Cubic Ge5HfN8 from first principles

This crystal was derived from Ge5SiN8 (F-43m; itself made from Ge3N4 by substitution) by replacing Si by Hf.

Method
Quantum ESPRESSO relaxed the cell in PBE, with GBRV 1.5 ultrasoft PBE pseudopotentials, cutoffs of 60 Ry for the orbitals and 480 Ry for the density, and Gaussian smearing of 0.02 eV. That geometry also served for the hybrid HSE06@PBE (GPAW) and GLLB-SC (GPAW). A copy was also relaxed with the machine-learned potential SevenNet-0.

Computing times, on virtual CPUs of a shared server
Method | k-points | One run
PBE (Quantum ESPRESSO) | 6×6×6 | not given
GLLB-SC (GPAW) | 6×6×6 | 2.2 min on 2 CPUs
HSE06@PBE (GPAW) | 3×3×3 | 2.1 min on 4 CPUs
SevenNet-0 | n/a | 1 s on 1 CPU
One run is the wall time to compute the 14-atom cell from scratch, at fixed geometry with those k-points, plus any analysis of its bands, orbitals and charges, which differs between methods.

Properties
Property | Method and value
Band gap (eV) | PBE gives 1.42, HSE06@PBE gives 2.54, GLLB-SC gives 2.46
Formation energy (eV/atom) | PBE gives −0.121, SevenNet-0 gives −0.220
Volume per atom (Å³) | PBE gives 10.91, SevenNet-0 gives 10.88
Bulk modulus (GPa) | SevenNet-0 gives 227

In PBE the gap is direct; the valence edge is mainly N p; the conduction edge is mainly Ge s and N s.

Stability
At 0 K, SevenNet-0 finds no imaginary vibration at the zone centre.

Structure
The crystal is cubic (F-43m). Its primitive cell in POSCAR format:
Ge5HfN8
1.0
6 0 0
3 -1.7321 4.899
3 -5.1962 0
N Hf Ge
8 1 5
Direct
0.8881 0.8881 0.3356
0.3666 0.9003 0.3666
0.9003 0.3666 0.3666
0.3666 0.3666 0.3666
0.3356 0.8881 0.8881
0.8881 0.8881 0.8881
0.3666 0.3666 0.9003
0.8881 0.3356 0.8881
0.75 0.75 0.75
0.6298 0.1234 0.1234
0.1234 0.1234 0.1234
0.1234 0.6298 0.1234
0.1234 0.1234 0.6298
0.5 0.5 0.5

Hf has 4 N at 2.03 Å.